Crystal record: EuCo6Si6 (Immm)

The starting structure is that of LuFe6Ga6 (Immm), with Lu replaced by Eu, Ga replaced by Si, and Fe replaced by Co.

VASP relaxed the atoms and the lattice in PBE+U, with PBE PAW potentials (Si, Co, Eu), a 520 eV cutoff, Gaussian smearing of 0.1 eV, U = 6 eV on Eu f and 6×6×6 k-points along the computed cell's own vectors. The spins are collinear and spin–orbit coupling is left out, so no moment has an orbital part. An atom's moment is the part within a sphere round it, so the atoms' moments needn't add up to the cell's. In a test, a search of spin orders like the one below ended with antiparallel spins for three in four known antiferromagnets, and with parallel ones for seven in eight ferromagnets.

Computing times, on virtual CPUs of a shared Intel Xeon server
Method | k-points | Work | Runs | Total CPU time
PBE+U (VASP) | 6×6×6 | 1 cell of 13 atoms, relaxed | 5 | 34 h
A total includes any relaxation, mostly from another method's geometry, and further runs for band edges, spin states, other properties or references, whose cells and meshes can differ.

The PBE+U formation energy is against the pure elements, each relaxed by the same method, and has no fitted corrections. In a test on known compounds, such values lay typically 0.05 eV per atom from measured enthalpies, and over 0.18 in one case of ten. It doesn't show whether the crystal is stable against other compounds.

The crystal is orthorhombic (Immm). Its 13-atom cell in extended XYZ format, in Å:
13
Lattice="-2.4741 3.841 4.2959 2.4741 -3.841 4.2959 2.4741 3.841 -4.2959" pbc="T T T"
Si 0 2.68 0
Si 0 5.002 0
Si 0 0 5.658
Si 0 0 2.934
Si 2.474 0 1.55
Si 0 3.841 2.746
Co 0 1.885 4.296
Co 2.474 1.956 0
Co 1.237 1.921 -2.148
Co 1.237 -1.921 2.148
Co -1.237 1.921 2.148
Co 1.237 1.921 2.148
Eu 0 0 0

Spin moments in μB, in the same order of atoms:
PBE+U: 0.00 0.00 0.00 0.00 0.00 0.00 −0.08 −0.08 −0.07 −0.07 −0.07 −0.07 6.62

Property | Method and value
Net spin moment of the 13-atom cell | PBE+U gives 6.54 μB
Formation energy | PBE+U gives −0.437 eV/atom
Volume | PBE+U gives 12.56 Å³ per atom

In PBE+U the state given has parallel spins, and no gap or one of under 0.1 eV. Its spins started with sizes of 2.5 μB on Co and 7 μB on Eu. The crystal was first relaxed from a start with the spin of Eu opposed to those of the 3d metals, and two other patterns of signs were then tried at that geometry. The first state is the one given. The nearest other had antiparallel spins that cancel, and lay 6 meV per atom of Eu above it. So small a difference leaves the true order open. The relaxation kept the symmetry of the atoms and their starting spins. Any distortions of under 0.02 Å were then averaged out.